MnFeB (P4/mbm)

MnFeB was built from Mn2B (I4/mcm) by making a 1 + 1 superlattice of Mn and Fe (001) planes.

Method
We optimised the atoms and lattice with plane-wave PBEsol in VASP, keeping the symmetry. For comparison we relaxed it with the machine-learned potential PET-OMat-S.

Computing times, on virtual CPUs of a shared Intel Xeon server
Method | k-points | One run
PBEsol (VASP) | 8×7×7 | not given
v2-sregTM (VASP) | 8×7×7 | not given
r2SCAN (VASP) | 8×7×7 | not given
PET-OMat-S | n/a | under 1 s on 1 CPU
PBEsol+DMFT (w2dynamics) | 8×8×8 | 13 min on 8 CPUs
One run is the wall time to compute the 12-atom cell from scratch, at fixed geometry with those k-points, plus any analysis of its bands, orbitals and charges, which differs between methods. DMFT's k-points and times are for primitive cells, which can have fewer atoms, and one run covers its bands and all the iterations of its loop.

The formation energy's elemental references include antiferromagnetic fcc Mn. Bulk MnFeB (1 + 1 superlattice) was computed with parallel spins. At its relaxed geometry under PBEsol, one antiparallel start ends about 35 meV per magnetic atom higher, and no other order was tried.

Structure
The crystal is tetragonal (P4/mbm). Its primitive cell in JSON:
{"lattice_angstrom": [[0.0, 0.0, -4.1162], [0.0, -4.9752, 0.0], [-4.9752, 0.0, 0.0]], "species": ["B", "B", "B", "B", "Fe", "Fe", "Fe", "Fe", "Mn", "Mn", "Mn", "Mn"], "fractional": [[0.754, 0.0, 0.0], [0.246, 0.5, 0.5], [0.754, 0.5, 0.5], [0.246, 0.0, 0.0], [0.0, 0.1637, 0.3363], [0.0, 0.8363, 0.6637], [0.0, 0.3363, 0.8363], [0.0, 0.6637, 0.1637], [0.5, 0.6603, 0.8397], [0.5, 0.3397, 0.1603], [0.5, 0.8397, 0.3397], [0.5, 0.1603, 0.6603]]}

Properties
Formation energy (eV/atom): PBEsol gives −0.412, PET-OMat-S gives −0.340
Spin moment per atom (μB): PBEsol gives 0.51
Volume per atom (Å³): PBEsol gives 8.49, PET-OMat-S gives 8.86
Bulk modulus (GPa): PET-OMat-S gives 174

It has no band gap in PBEsol, and the states at the Fermi level are mainly Mn d and Fe d. r2SCAN in the program VASP disagrees on the spin moment per atom, giving 1.38 μB. v2-sregTM in the program VASP disagrees on the spin moment per atom, giving 0.71 μB. Dynamical mean-field theory (PBEsol+DMFT in w2dynamics; U = 6.6 eV and J = 0.82 eV on Fe d; U = 6 eV and J = 0.76 eV on Mn d) describes the paramagnet at 600 K. Such results depend on U and J. The paramagnet is a Fermi liquid. It has a mass enhancement of 1.8 and no large unscreened d moment.

Stability
At 0 K, PET-OMat-S finds no imaginary vibration at the zone centre.